Monoclinic Si3Ge3N8 from first principles

This crystal was built from Ge3N4 (I-43d) by replacing 50% of the Ge by Si in an ordered pattern.

Method
We optimised the atoms and lattice with plane-wave PBEsol in VASP, keeping the symmetry. We then ran the hybrid PBE0@PBE (GPAW) on the result. For comparison we relaxed it with the machine-learned potential PET-OMat-S+D3(BJ).

Computing times, on virtual CPUs of a shared server
Method | k-points | One run
PBEsol (VASP) | 6×6×6 | not given
r2SCAN+rVV10 (VASP) | 6×6×6 | not given
PBE0@PBE (GPAW) | 3×3×3 | 5 min on 2 CPUs
PET-OMat-S+D3(BJ) | n/a | under 1 s on 1 CPU
One run is the wall time to compute the 14-atom cell from scratch, at fixed geometry with those k-points, plus any analysis of its bands, orbitals and charges, which differs between methods.

Structure
data_Si3Ge3N8
_symmetry_space_group_name_H-M 'C2'
_symmetry_Int_Tables_number 5
_cell_length_a 9.365
_cell_length_b 6.638
_cell_length_c 6.576
_cell_angle_alpha 90
_cell_angle_beta 134.45
_cell_angle_gamma 90
loop_
_atom_site_label
_atom_site_fract_x
_atom_site_fract_y
_atom_site_fract_z
N1 0.4634 0.0187 0.1797
N2 0.2248 0.2908 0.7012
N3 0.4636 0.4733 0.2403
N4 0.216 0.2171 0.2382
Si1 0.2489 0.0018 0.1197
Ge1 0 0.1342 0.5
Si2 0 0.3672 0
Ge2 0.1207 0.7476 0.3715

Properties
Method | Band gap (eV) | Formation energy (eV/atom) | Volume per atom (Å³) | Bulk modulus (GPa)
PBEsol | 2.94 | −0.668 | 10.42 | n/a
PBE0@PBE | 5.22 | n/a | n/a | n/a
PET-OMat-S+D3(BJ) | n/a | −0.686 | 10.48 | 224

In PBEsol the gap is indirect; the valence edge is mainly N p; the conduction edge is mainly N s and Ge s. In GPAW, PBEsol gives a formation energy of −0.593 eV/atom.

Stability
At 0 K, PET-OMat-S+D3(BJ) finds no imaginary vibration at the zone centre.